Relaxed structures: HfZr3O8

In HfZr3O8, every Zr atom was replaced by Ti, Sn or Ta. Each began in the structure of HfZr3O8, and the atoms and the lattice relaxed within its symmetry.

HfTi3O8 (P-4m2), unstable to distortion according to a learned potential, relaxed in PBE:
{"group": "P-4m2", "cell": {"a": 3.448, "c": 10.586}, "sites": [["Hf", "1c", 0.5, 0.5, 0.5], ["O", "2g", 0, 0.5, 0.1663], ["O", "2g", 0, 0.5, 0.4063], ["O", "2g", 0, 0.5, 0.6729], ["O", "2g", 0, 0.5, 0.9209], ["Ti", "1b", 0.5, 0.5, 0], ["Ti", "2e", 0, 0, 0.2461]]}

HfSn3O8 (P-4m2), unstable to distortion according to a learned potential, relaxed in PBE:
{"group": "P-4m2", "cell": {"a": 3.597, "c": 10.949}, "sites": [["Hf", "1c", 0.5, 0.5, 0.5], ["O", "2g", 0, 0.5, 0.1615], ["O", "2g", 0, 0.5, 0.4121], ["O", "2g", 0, 0.5, 0.6577], ["O", "2g", 0, 0.5, 0.91], ["Sn", "1b", 0.5, 0.5, 0], ["Sn", "2e", 0, 0, 0.2514]]}

HfTa3O8 (P-4m2), held on the lattice of HfZr3O8, relaxed in PBE:
{"group": "P-4m2", "cell": {"a": 3.617, "c": 10.556}, "sites": [["Hf", "1c", 0.5, 0.5, 0.5], ["O", "2g", 0, 0.5, 0.1582], ["O", "2g", 0, 0.5, 0.4048], ["O", "2g", 0, 0.5, 0.6625], ["O", "2g", 0, 0.5, 0.9102], ["Ta", "1b", 0.5, 0.5, 0], ["Ta", "2e", 0, 0, 0.2492]]}
